Sc3Ru2Co (Cmmm)

The starting structure is a calculated one from the Alexandria database (agm005708316).

Our DFT code relaxed the cell in PBEsol, with our DFT code's soft PAW datasets, plane waves to 420 eV, Gaussian smearing of 0.1 eV. That geometry also served for the hybrid HSE06 (our DFT code). A copy was also relaxed with the machine-learned potential PET-OMat-S and r2SCAN (our DFT code).

Computing times, on virtual CPUs of a shared AMD EPYC server
Method | k-points | One run
PBEsol (our DFT code) | 10×10×13 | 58 s on 1 CPU
OFR2 (VASP) | 10×10×13 | not given
r2SCAN (our DFT code) | 10×10×13 | 65 s on 1 CPU
HSE06 (our DFT code) | 10×10×12 | 49 s on 16 CPUs
HISS (our DFT code) | 10×10×12 | 50 s on 16 CPUs
PET-OMat-S | n/a | under 1 s on 1 CPU
PBEsol+DMFT (w2dynamics) | 12×8×8 | not given
One run is the wall time to compute the 6-atom cell from scratch, at fixed geometry with those k-points, plus any analysis of its bands, orbitals and charges, which differs between methods. DMFT's k-points and times are for primitive cells, which can have fewer atoms, and one run covers its bands and all the iterations of its loop.

The properties listed below are for a state with no moment on Co. HSE06 tends to make a metal's bands too wide and its moments too large, so a GGA is often nearer to measurement. The density of states is a broadened average over interpolated bands, and can be 20% or more from the value at the Fermi level itself.

The crystal is orthorhombic (Cmmm). Its primitive cell in POSCAR format:
Sc3Ru2Co
1.0
2.2187 -6.6401 0
2.2187 6.6401 0
0 0 3.1459
Sc Co Ru
3 1 2
Direct
0 0 0
0.6653 0.3347 0
0.3347 0.6653 0
0.5 0.5 0.5
0.8348 0.1652 0.5
0.1652 0.8348 0.5

At 0 K, PET-OMat-S finds no imaginary vibration in a supercell of 24 atoms.

Formation energy (eV/atom): PBEsol gives −0.458, PET-OMat-S gives −0.457, r2SCAN gives −0.483
Volume per atom (Å³): PBEsol gives 15.45, PET-OMat-S gives 16.15, r2SCAN gives 15.86
Bulk modulus (GPa): PET-OMat-S gives 126
Density of states within 0.4 eV of E_F (states/eV per atom): PBEsol gives 0.85, HSE06 gives 0.44, r2SCAN gives 0.71

It has no band gap in PBEsol. It has none in HSE06 or HISS either. Dynamical mean-field theory (PBEsol+DMFT in w2dynamics; U = 7.3 eV and J = 0.88 eV on Co d; U = 4.7 eV and J = 0.62 eV on Ru d) describes the paramagnet at 600 K. Such results depend on U and J. The paramagnet is a Fermi liquid. It has a mass enhancement of 1.2 and no large unscreened d moment.